Relaxed structures: Cd5S2SeTe2

In Cd5S2SeTe2, one S atom in 6 (site 2 of 2) was replaced by P, Cl or I. All runs used one cell of 30 atoms, in which the atoms and the lattice relaxed.

Cd5S2SeTe2 (Cm), relaxed in r2SCAN:
{"group": "Cm", "cell": {"a": 7.589, "b": 4.381, "c": 18.124, "beta": 98.05}, "sites": [["Cd", "2a", 0.0979, 0.5, 0.7942], ["Cd", "2a", 0.2044, 0, 0.6129], ["Cd", "2a", 0.297, 0.5, 0.3912], ["Cd", "2a", 0.4035, 0, 0.2107], ["Cd", "2a", 0.4966, 0.5, 0.9891], ["S", "2a", 0.0509, 0.5, 0.6522], ["S", "2a", 0.2499, 0.5, 0.2499], ["Se", "2a", 0.4471, 0.5, 0.8418], ["Te", "2a", 0.1516, 0, 0.4551], ["Te", "2a", 0.3511, 0, 0.0528]]}

Cd5S2SeTe2 (Cm), relaxed in PBEsol:
{"group": "Cm", "cell": {"a": 7.509, "b": 4.335, "c": 17.988, "beta": 98.04}, "sites": [["Cd", "2a", 0.0035, 0, 0.0113], ["Cd", "2a", 0.0964, 0.5, 0.7889], ["Cd", "2a", 0.2032, 0, 0.6093], ["Cd", "2a", 0.2954, 0.5, 0.3867], ["Cd", "2a", 0.4024, 0, 0.2061], ["S", "2a", 0.2502, 0, 0.7502], ["S", "2a", 0.4492, 0, 0.348], ["Se", "2a", 0.053, 0, 0.158], ["Te", "2a", 0.1486, 0.5, 0.9468], ["Te", "2a", 0.3483, 0.5, 0.5447]]}

P substituting for S (site 2 of 2) in Cd5S2SeTe2 (Cm), 1 in 6, relaxed in r2SCAN:
30
Lattice="-0.0044 3.7642 -6.5228 -0.0088 7.5284 0 18.1648 -2.5306 0" pbc="T T T"
Cd 3.746 2.506 -4.351
S 6.296 2.507 -4.355
Cd 14.25 2.526 -4.407
Te 9.859 5.006 -4.353
Cd 0.226 7.515 -4.371
Se 2.868 7.52 -4.353
Te 17.19 2.472 -4.324
Cd 7.024 5.018 -4.338
Cd 11.107 7.52 -4.347
S 13.617 7.509 -4.349
Te 9.863 1.241 -2.17
Cd 7.029 1.254 -2.184
S 13.621 3.745 -2.174
Cd 0.231 3.751 -2.152
Se 2.873 3.756 -2.17
Cd 11.111 3.756 -2.175
Te 17.185 6.236 -2.199
Cd 3.742 6.27 -2.172
S 6.291 6.271 -2.168
Cd 14.246 6.29 -2.115
Cd 0.227 0.024 0
Se 2.87 -0.002 0
Cd 11.172 0 0
P 13.637 -0.022 0
Cd 14.245 2.424 0
Cd 3.763 2.503 0
S 6.308 2.498 0
Te 17.186 2.508 0
Cd 7.029 5.009 0
Te 9.865 5.017 0

P substituting for S (site 2 of 2) in Cd5S2SeTe2 (Cm), 1 in 6, relaxed in PBEsol:
30
Lattice="-0.0047 3.7259 -6.456 -0.0093 7.4517 0 17.9914 -2.5063 0" pbc="T T T"
Cd 14.116 2.495 -4.356
Te 17.014 2.444 -4.277
Cd 3.712 2.481 -4.306
S 6.24 2.479 -4.31
Cd 6.959 4.965 -4.293
Te 9.765 4.951 -4.311
Cd 0.22 7.438 -4.329
Se 2.836 7.444 -4.309
Cd 11 7.441 -4.303
S 13.489 7.432 -4.304
Cd 6.963 1.239 -2.163
Cd 11.005 3.716 -2.153
S 13.494 3.706 -2.152
Te 17.009 6.17 -2.179
Te 9.769 1.225 -2.145
Cd 0.225 3.712 -2.127
Se 2.841 3.718 -2.147
Cd 3.708 6.207 -2.15
S 6.235 6.205 -2.146
Cd 14.111 6.221 -2.1
Cd 0.221 0.027 0
Se 2.837 0 0
Cd 11.068 -0.002 0
P 13.516 -0.022 0
Cd 14.11 2.405 0
Cd 3.731 2.478 0
S 6.254 2.471 0
Te 17.01 2.483 0
Cd 6.963 4.955 0
Te 9.771 4.968 0

Cl substituting for S (site 2 of 2) in Cd5S2SeTe2 (Cm), 1 in 6, spin-polarized, relaxed in r2SCAN:
30
Lattice="0.0005 3.835 -6.6438 0.001 7.6699 0 17.9462 -2.5542 0" pbc="T T T"
Te 17.044 2.573 -4.456
Cd 3.703 2.558 -4.43
S 6.254 2.557 -4.43
Cd 6.882 5.115 -4.43
Te 9.767 5.128 -4.407
Cd 0.233 7.688 -4.396
Se 2.869 7.672 -4.427
Cd 10.883 7.672 -4.429
S 13.435 7.673 -4.429
Cd 14.24 2.442 -4.226
Cd 14.241 6.277 -2.418
Cd 6.882 1.28 -2.214
Te 9.767 1.293 -2.236
Se 2.869 3.837 -2.217
Cd 10.883 3.837 -2.215
S 13.435 3.838 -2.215
Cd 0.233 3.853 -2.248
Cd 3.704 6.393 -2.214
S 6.254 6.392 -2.214
Te 17.044 6.408 -2.188
Se 2.866 -0.002 0
Cd 10.728 0.001 0
Cl 13.431 -0.001 0
Te 17.044 2.526 0
Cd 3.693 2.557 0
S 6.246 2.555 0
Cd 14.243 2.801 0
Cd 6.882 5.111 0
Te 9.767 5.089 0
Cd 0.232 7.631 0

Cl substituting for S (site 2 of 2) in Cd5S2SeTe2 (Cm), 1 in 6, spin-polarized, relaxed in PBEsol:
30
Lattice="0.0003 3.7959 -6.5775 0.0006 7.5918 0 17.7863 -2.529 0" pbc="T T T"
Cd 3.673 2.532 -4.385
S 6.202 2.53 -4.385
Te 16.889 2.549 -4.416
Cd 6.824 5.062 -4.386
Te 9.675 5.075 -4.363
Se 2.84 7.594 -4.383
Cd 10.787 7.593 -4.385
S 13.313 7.595 -4.386
Cd 0.229 7.613 -4.348
Cd 14.114 2.418 -4.184
Cd 14.114 6.214 -2.394
Cd 6.823 1.266 -2.191
Te 9.675 1.279 -2.214
Cd 0.228 3.817 -2.23
Se 2.84 3.798 -2.195
Cd 10.786 3.797 -2.193
S 13.313 3.799 -2.192
Cd 3.673 6.328 -2.192
S 6.202 6.326 -2.192
Te 16.889 6.345 -2.162
Se 2.838 -0.002 0
Cd 10.644 0 0
Cl 13.318 0.007 0
Cd 3.661 2.531 0
S 6.193 2.529 0
Te 16.888 2.494 0
Cd 14.112 2.76 0
Te 9.675 5.035 0
Cd 6.823 5.059 0
Cd 0.227 7.547 0

I substituting for S (site 2 of 2) in Cd5S2SeTe2 (Cm), 1 in 6, relaxed in r2SCAN:
30
Lattice="0.0018 3.8541 -6.6702 0.0037 7.7082 0 18.09 -2.5606 0" pbc="T T T"
Cd 3.734 2.572 -4.451
S 6.284 2.582 -4.458
Te 17.237 2.587 -4.456
Cd 6.894 5.153 -4.431
Te 9.793 5.182 -4.381
Cd 0.284 7.722 -4.423
Se 2.916 7.709 -4.448
Cd 10.969 7.712 -4.447
S 13.541 7.717 -4.445
Cd 14.456 2.375 -4.098
Cd 14.458 6.229 -2.572
Te 9.791 1.328 -2.289
Cd 6.893 1.299 -2.239
Cd 0.282 3.868 -2.248
Se 2.914 3.855 -2.222
Cd 10.967 3.858 -2.223
S 13.539 3.863 -2.225
Cd 3.735 6.426 -2.22
S 6.286 6.436 -2.212
Te 17.239 6.441 -2.214
Cd 0.267 -0.031 0
Se 2.899 0.003 0
Cd 10.535 0.004 0
I 13.554 0.006 0
Cd 3.733 2.565 0
S 6.284 2.561 0
Te 17.233 2.563 0
Cd 14.449 2.972 0
Cd 6.894 5.124 0
Te 9.793 5.068 0

I substituting for S (site 2 of 2) in Cd5S2SeTe2 (Cm), 1 in 6, relaxed in PBEsol:
30
Lattice="0.0016 3.8145 -6.6016 0.0032 7.6291 0 17.915 -2.5354 0" pbc="T T T"
Cd 3.698 2.545 -4.405
S 6.229 2.553 -4.411
Te 17.065 2.561 -4.414
Cd 6.832 5.098 -4.387
Cd 0.275 7.645 -4.374
Se 2.885 7.63 -4.402
Cd 10.866 7.632 -4.401
S 13.41 7.638 -4.4
Te 9.696 5.129 -4.335
Cd 14.31 2.359 -4.071
Cd 14.311 6.174 -2.531
Te 9.694 1.314 -2.267
Cd 6.83 1.283 -2.215
Cd 0.274 3.83 -2.228
Se 2.883 3.815 -2.199
Cd 10.865 3.818 -2.2
S 13.408 3.823 -2.202
Cd 3.7 6.36 -2.197
S 6.23 6.368 -2.19
Te 17.067 6.375 -2.188
Cd 0.26 -0.035 0
Se 2.869 0.003 0
Cd 10.456 0.004 0
I 13.424 0.005 0
Cd 3.697 2.539 0
S 6.227 2.535 0
Te 17.061 2.53 0
Cd 14.303 2.924 0
Te 9.696 5.015 0
Cd 6.831 5.073 0
